Crystal record: MgZnBr4 (Cmmm)

This crystal was modelled from MgZnF4 (Cmmm; itself made from MgF2 by substitution) by replacing F by Br.

Method
Structure relaxed by PBE in the program VASP. Also run on that structure: the hybrid HSE06@PBE (GPAW) and r2SCAN (Quantum ESPRESSO). Relaxed separately: the machine-learned potential SevenNet-l3i5.

A machine-learned potential finds that this structure, once disturbed, distorts and gains at least 65 meV per atom. The formation energy's elemental references include the Br2 molecule.

Structure
The crystal is orthorhombic (Cmmm). Its primitive cell in extended XYZ format, in Å:
6
Lattice="4.6196 -4.6812 0 4.6196 4.6812 0 0 0 3.8293" pbc="T T T"
Br 4.62 1.79 0
Br 7.513 0 1.915
Br 4.62 -1.79 0
Br 1.726 0 1.915
Mg 4.62 0 1.915
Zn 0 0 0

Mg has 6 Br at 2.62 to 2.89 Å; Zn has 6 Br at 2.58 to 2.89 Å.

Properties
Property | Method and value
Band gap (eV) | PBE gives 2.16, HSE06@PBE gives 3.33, r2SCAN gives 2.75
Formation energy (eV/atom) | PBE gives −1.175, SevenNet-l3i5 gives −1.187
Volume per atom (Å³) | PBE gives 27.60, SevenNet-l3i5 gives 28.00
Harmonic-mean electron mass (m_e) | PBE gives 0.279, r2SCAN gives 0.302
Harmonic-mean hole mass (m_e) | PBE gives 1.36, r2SCAN gives 1.35
Mean electronic permittivity | PBE gives 4.07
Highest TO phonon at Γ (cm⁻¹) | PBE gives 287, SevenNet-l3i5 gives 278

In PBE the gap is direct; the valence edge is mainly Br p; the conduction edge is mainly Zn s and Br s. LDA in the program GPAW disagrees on the volume per atom, giving 24.37 Å³.

Stability
At 0 K, PBE finds it unstable against strain.

Computing times, on virtual CPUs of a shared server
Method | k-points | One run
PBE (VASP) | 4×4×6 | not given
r2SCAN (Quantum ESPRESSO) | 4×4×6 | 10 min on 2 CPUs
HSE06@PBE (GPAW) | 3×3×4 | not given
SevenNet-l3i5 | n/a | under 1 s on 1 CPU
One run is the wall time to compute the 6-atom cell from scratch, at fixed geometry with those k-points, plus any analysis of its bands, orbitals and charges, which differs between methods.